Crystal record: MgNiZn (Imma)

The starting structure is that of MgCu2 (Fd-3m), with Cu replaced by equal parts of Ni and Zn in one ordered arrangement.

How was it computed?
VASP relaxed the cell in PBEsol, with PBE PAW potentials (Mg, Ni, Zn), a 450 eV cutoff, Gaussian smearing of 0.1 eV. A copy was also relaxed with the machine-learned potential SevenNet-l3i5.

Computing times, on virtual CPUs of a shared server
Method | k-points | One run
PBEsol (VASP) | 11×11×11 | 2.5 min on 2 CPUs
SevenNet-l3i5 | n/a | under 1 s on 1 CPU
One run is the wall time to compute the 6-atom cell from scratch, at fixed geometry with those k-points, plus any analysis of its bands, orbitals and charges, which differs between methods.

The density of states is a broadened average over interpolated bands, and can be 20% or more from the value at the Fermi level itself. The properties listed below are for a state with no moment on Ni.

Where are the atoms?
The crystal is orthorhombic (Imma). Its primitive cell in POSCAR format:
MgNiZn
1.0
2.4563 -3.3853 2.5333
-2.4563 -3.3853 -2.5333
2.4563 3.3853 -2.5333
Mg Ni Zn
2 2 2
Direct
0.3662 0.6162 0.75
0.6338 0.3838 0.25
0 0.5 0
0 0 0.5
0 0 0
0.5 0 0.5

What does the calculation predict?
Formation energy (eV/atom): PBEsol gives −0.274, SevenNet-l3i5 gives −0.299
Volume per atom (Å³): PBEsol gives 14.04, SevenNet-l3i5 gives 14.59
Bulk modulus (GPa): SevenNet-l3i5 gives 103
Density of states at E_F (states/eV per atom): PBEsol gives 0.44

It has no band gap in PBEsol, and the states at the Fermi level are mainly Ni d.

What is known of its stability?
At 0 K, SevenNet-l3i5 finds no imaginary vibration in a supercell of 48 atoms.